Relaxed structures: Zr4PbC2Se

In Zr4PbC2Se, every Zr atom was replaced by Ti or Hf. Each began in the structure of Zr4PbC2Se, and the atoms and the lattice relaxed within its symmetry.

Ti4PbC2Se (P-6m2), relaxed in HSE06:
{"group": "P-6m2", "cell": {"a": 3.218, "c": 12.705}, "sites": [["C", "2h", "1/3", "2/3", 0.2701], ["Pb", "1e", "2/3", "1/3", 0], ["Se", "1b", 0, 0, 0.5], ["Ti", "2g", 0, 0, 0.1879], ["Ti", "2i", "2/3", "1/3", 0.3573]]}

Hf4PbC2Se (P-6m2), relaxed in PBEsol:
{"group": "P-6m2", "cell": {"a": 3.366, "c": 13.461}, "sites": [["C", "2h", "1/3", "2/3", 0.2684], ["Hf", "2g", 0, 0, 0.1813], ["Hf", "2i", "2/3", "1/3", 0.3579], ["Pb", "1e", "2/3", "1/3", 0], ["Se", "1b", 0, 0, 0.5]]}

Hf4PbC2Se (P-6m2), relaxed in HSE06:
{"group": "P-6m2", "cell": {"a": 3.398, "c": 13.483}, "sites": [["C", "2h", "1/3", "2/3", 0.2679], ["Hf", "2g", 0, 0, 0.1802], ["Hf", "2i", "2/3", "1/3", 0.3566], ["Pb", "1e", "2/3", "1/3", 0], ["Se", "1b", 0, 0, 0.5]]}

Ti4PbC2Se (P-6m2), held on the lattice of Zr4PbC2Se, relaxed in r2SCAN:
{"group": "P-6m2", "cell": {"a": 3.445, "c": 13.711}, "sites": [["C", "2h", "1/3", "2/3", 0.2799], ["Pb", "1e", "2/3", "1/3", 0], ["Se", "1b", 0, 0, 0.5], ["Ti", "2g", 0, 0, 0.2076], ["Ti", "2i", "2/3", "1/3", 0.3614]]}

Ti4PbC2Se (P-6m2), held on the lattice of Zr4PbC2Se, relaxed in PBEsol:
{"group": "P-6m2", "cell": {"a": 3.399, "c": 13.652}, "sites": [["C", "2h", "1/3", "2/3", 0.2805], ["Pb", "1e", "2/3", "1/3", 0], ["Se", "1b", 0, 0, 0.5], ["Ti", "2g", 0, 0, 0.2073], ["Ti", "2i", "2/3", "1/3", 0.362]]}

Ti4PbC2Se (P-6m2), held on the lattice of Zr4PbC2Se, relaxed in HSE06:
{"group": "P-6m2", "cell": {"a": 3.427, "c": 13.64}, "sites": [["C", "2h", "1/3", "2/3", 0.2804], ["Pb", "1e", "2/3", "1/3", 0], ["Se", "1b", 0, 0, 0.5], ["Ti", "2g", 0, 0, 0.2087], ["Ti", "2i", "2/3", "1/3", 0.3618]]}
